Crystal record: Cs3Ni2F7 (I4/mmm)

The starting structure is that of K3Co2F7 (I4/mmm), with Co replaced by Ni, and K replaced by Cs.

VASP relaxed the atoms and the lattice in PBE+U, with PBE PAW potentials (F, Ni_pv, Cs_sv), a 520 eV cutoff, Gaussian smearing of 0.05 eV, U = 6.2 eV on Ni d and 4×4×4 k-points along the computed cell's own vectors. r2SCAN was run once at that geometry, with no U, from the same starting spins. The spins are collinear and spin–orbit coupling is left out, so no moment has an orbital part. An atom's moment is the part within a sphere round it, so the atoms' moments needn't add up to the cell's. In a test, such moments on V to Ni lay typically 0.2 to 0.4 μB from measured ordered moments. In a test, a search of spin orders like the one below ended with antiparallel spins for three in four known antiferromagnets, and with parallel ones for seven in eight ferromagnets.

Computing times, on virtual CPUs of a shared server
Method | k-points | Work | Runs | Total CPU time
PBE+U (VASP) | 4×4×4 | 1 cell of 24 atoms, relaxed | 8 | 5.9 h
r2SCAN (VASP) | 4×4×4 | 1 cell of 24 atoms, fixed geometry | 1 | 2.3 h
A total includes any relaxation, mostly from another method's geometry, and further runs for band edges, spin states, other properties or references, whose cells and meshes can differ.

The PBE+U formation energy is against the pure elements, each relaxed by the same method but with no U on Ni. It includes the fitted corrections of Wang et al. (2021) that the Materials Project uses: −0.462 eV for each F and −2.541 eV for each Ni. In a test on known compounds, such values lay typically 0.05 eV per atom from measured enthalpies, and over 0.18 in one case of ten. It doesn't show whether the crystal is stable against other compounds.

The crystal is tetragonal (I4/mmm). Its 24-atom cell in POSCAR format:
Cs3Ni2F7
1.0
4.254 4.254 0
-4.254 4.254 0
-2.127 2.127 11.6544
F Ni Cs
14 4 6
Direct
0.75 0.158 0.1839
0.5 0.6763 0.6475
0.75 0.842 0.8161
0.25 0.842 0.8161
0 0 0
0.5 0.3237 0.3525
0.25 0.158 0.1839
0.25 0.658 0.1839
0 0.1763 0.6475
0.25 0.342 0.8161
0.75 0.342 0.8161
0.5 0.5 0
0 0.8237 0.3525
0.75 0.658 0.1839
0.5 0.4097 0.1806
0.5 0.5903 0.8194
0 0.9097 0.1806
0 0.0903 0.8194
0.5 0.8149 0.3702
0.5 0 0
0.5 0.1851 0.6298
0 0.3149 0.3702
0 0.5 0
0 0.6851 0.6298

Spin moments in μB, in the same order of atoms:
PBE+U: 0.00 −0.02 0.00 0.00 0.00 0.02 0.00 0.00 0.02 0.00 0.00 0.00 −0.02 0.00 1.83 −1.83 −1.83 1.83 0.00 0.00 0.00 0.00 0.00 0.00
r2SCAN: 0.00 −0.04 0.00 0.00 0.00 0.04 0.00 0.00 0.04 0.00 0.00 0.00 −0.04 0.00 1.74 −1.74 −1.74 1.74 0.00 0.00 0.00 0.00 0.00 0.00

Property | Method and value
Net spin moment of the 24-atom cell | PBE+U gives 0.00 μB, r2SCAN gives 0.00 μB
Formation energy | PBE+U gives −2.652 eV/atom
Volume | PBE+U gives 17.57 Å³ per atom

In PBE+U the state given has antiparallel spins that cancel, and a gap at the computed k-points. Its spins started with sizes of 3 μB on Ni. The cell was doubled to hold this order. The crystal was first relaxed from a start with parallel spins, and two other patterns of signs were then tried at that geometry. The lower lay 26 meV per atom of Ni below the first state, so it was relaxed in its turn and is the one given. The first had parallel spins, with a net moment of 8.00 μB for this cell. An order that wasn't tried may lie lower. The relaxation kept the symmetry of the atoms and their starting spins. Any distortions of under 0.02 Å were then averaged out.